Relaxed structures: TiNb2N3

The amount of H in TiNb2N3 was varied, by putting it in place of one N atom (site 2 of 3) in cells of 36 and 12 atoms. In each cell the atoms and the lattice relaxed.

TiNb2N3 (P-6m2), relaxed in LDA (SIESTA):
{"group": "P-6m2", "cell": {"a": 2.931, "c": 16.07}, "sites": [["N", "2i", "2/3", "1/3", 0.0856], ["N", "2i", "2/3", "1/3", 0.2552], ["N", "2i", "2/3", "1/3", 0.4161], ["Nb", "1a", 0, 0, 0], ["Nb", "1d", "1/3", "2/3", 0.5], ["Nb", "2h", "1/3", "2/3", 0.1721], ["Ti", "2g", 0, 0, 0.3359]]}

H substituting for N (site 2 of 3) in TiNb2N3 (P-6m2), 5.56% H, relaxed in r2SCAN (VASP):
{"group": "P31m", "cell": {"a": 5.136, "c": 16.228}, "sites": [["H", "1a", 0, 0, 0.4175], ["N", "1a", 0, 0, 0.0861], ["N", "1a", 0, 0, 0.2593], ["N", "1a", 0, 0, 0.5801], ["N", "1a", 0, 0, 0.744], ["N", "1a", 0, 0, 0.9142], ["N", "2b", "1/3", "2/3", 0.0857], ["N", "2b", "1/3", "2/3", 0.2541], ["N", "2b", "1/3", "2/3", 0.4171], ["N", "2b", "1/3", "2/3", 0.5853], ["N", "2b", "1/3", "2/3", 0.7451], ["N", "2b", "1/3", "2/3", 0.9143], ["Nb", "3c", 0, 0.3321, 0.1727], ["Nb", "3c", 0, 0.3333, 0.8277], ["Nb", "3c", 0, 0.3426, 0.4991], ["Nb", "3c", 0, 0.6666, 0.0001], ["Ti", "3c", 0, 0.6547, 0.3359], ["Ti", "3c", 0, 0.6671, 0.6629]]}

H substituting for N (site 2 of 3) in TiNb2N3 (P-6m2), 5.56% H, relaxed in PBEsol (VASP):
{"group": "P31m", "cell": {"a": 5.109, "c": 16.033}, "sites": [["H", "1a", 0, 0, 0.4173], ["N", "1a", 0, 0, 0.0861], ["N", "1a", 0, 0, 0.2594], ["N", "1a", 0, 0, 0.58], ["N", "1a", 0, 0, 0.7442], ["N", "1a", 0, 0, 0.9144], ["N", "2b", "1/3", "2/3", 0.0857], ["N", "2b", "1/3", "2/3", 0.2539], ["N", "2b", "1/3", "2/3", 0.4166], ["N", "2b", "1/3", "2/3", 0.5854], ["N", "2b", "1/3", "2/3", 0.7453], ["N", "2b", "1/3", "2/3", 0.9145], ["Nb", "3c", 0, 0.332, 0.1728], ["Nb", "3c", 0, 0.3333, 0.8278], ["Nb", "3c", 0, 0.3424, 0.4992], ["Nb", "3c", 0, 0.6666, 0.0002], ["Ti", "3c", 0, 0.6543, 0.3358], ["Ti", "3c", 0, 0.6671, 0.6628]]}

H substituting for N (site 2 of 3) in TiNb2N3 (P-6m2), 16.7% H, relaxed in r2SCAN (VASP):
12
Lattice="2.9807 0 0 -1.4904 2.5814 0 0 0 15.929" pbc="T T T"
N 1.49 0.86 1.362
Nb 0 1.721 2.768
N 1.49 0.86 4.105
Ti 0 0 5.449
N 1.49 0.86 6.709
Nb 0 1.721 8.038
H 1.49 0.86 9.277
Ti 0 0 10.531
N 1.49 0.86 11.759
Nb 0 1.721 13.116
N 1.49 0.86 14.518
Nb 0 0 15.907

H substituting for N (site 2 of 3) in TiNb2N3 (P-6m2), 16.7% H, relaxed in PBEsol (VASP):
12
Lattice="2.9667 0 0 -1.4833 2.5692 0 0 0 15.7351" pbc="T T T"
N 1.483 0.856 1.344
Nb 0 1.713 2.732
N 1.483 0.856 4.05
Ti 0 0 5.381
N 1.483 0.856 6.624
Nb 0 1.713 7.93
H 1.483 0.856 9.173
Ti 0 0 10.41
N 1.483 0.856 11.622
Nb 0 1.713 12.956
N 1.483 0.856 14.345
Nb 0 0 15.712

H substituting for N (site 2 of 3) in TiNb2N3 (P-6m2), 16.7% H, relaxed in LDA (SIESTA):
12
Lattice="2.9536 0 0 -1.4768 2.5579 0 0 0 15.6972" pbc="T T T"
N 1.477 0.853 1.344
Nb 0 1.705 2.731
N 1.477 0.853 4.05
Ti 0 0 5.37
N 1.477 0.853 6.605
Nb 0 1.705 7.914
H 1.477 0.853 9.154
Ti 0 0 10.382
N 1.477 0.853 11.583
Nb 0 1.705 12.918
N 1.477 0.853 14.307
Nb 0 0 15.674
